Crystal record: Ge6O (P-31m)

Ge6O was modelled from Ti6O (P-31m) by replacing Ti by Ge.

The geometry is from r2SCAN (our DFT code, 500 eV cutoff) under symmetry constraints. Values from PBEsol (our DFT code), the machine-learned potential PET-OMat-S and r2SCAN-L (VASP) follow a separate relaxation.

Computing times, on virtual CPUs of a shared AMD EPYC server
Method | k-points | One run
r2SCAN (our DFT code) | 10×10×9 | 77 s on 1 CPU
r2SCAN (VASP) | 10×10×9 | not given
PBEsol (our DFT code) | 10×10×9 | 47 s on 1 CPU
r2SCAN (our DFT code, second run) | 10×10×9 | 52 s on 1 CPU
r2SCAN-L (VASP) | 10×10×9 | not given
HSE06 (our DFT code) | 8×8×7 | 42 s on 8 CPUs
PET-OMat-S | n/a | under 1 s on 1 CPU
One run is the wall time to compute the 7-atom cell from scratch, at fixed geometry with those k-points, plus any analysis of its bands, orbitals and charges, which differs between methods.

A machine-learned potential finds that this structure, once disturbed, distorts and gains at least 191 meV per atom. r2SCAN-L is an orbital-free form of r2SCAN, which takes the density's Laplacian in place of the kinetic energy density. The density of states is a broadened average over interpolated bands, and can be 20% or more from the value at the Fermi level itself.

The crystal is trigonal (P-31m). Its primitive cell in POSCAR format:
Ge6O
1.0
5.3923 0 0
-2.6961 4.6699 0
0 0 4.8175
O Ge
1 6
Direct
0 0 0
0.3789 0 0.2431
0.6211 0 0.7569
0 0.3789 0.2431
0 0.6211 0.7569
0.6211 0.6211 0.2431
0.3789 0.3789 0.7569

Method | Formation energy (eV/atom) | Volume per atom (Å³) | Density of states at E_F (states/eV per atom) | Highest phonon at Γ (cm⁻¹)
r2SCAN | 0.394 | 17.33 | 0.42 | n/a
PBEsol | 0.122 | 16.97 | 0.47 | 172
PET-OMat-S | n/a | 17.87 | n/a | 160
r2SCAN-L | n/a | 17.84 | 0.46 | n/a

It has no band gap in r2SCAN, and the states at the Fermi level are mainly Ge p. It has none in HSE06 either. With 13×13×12 k-points in place of 10×10×9, r2SCAN gives a density of states at E_F of 0.46 states/eV per atom.

At 0 K, PBEsol finds it unstable, with imaginary vibration at the zone centre (down to 243i cm⁻¹). In r2SCAN it is unstable against its elements.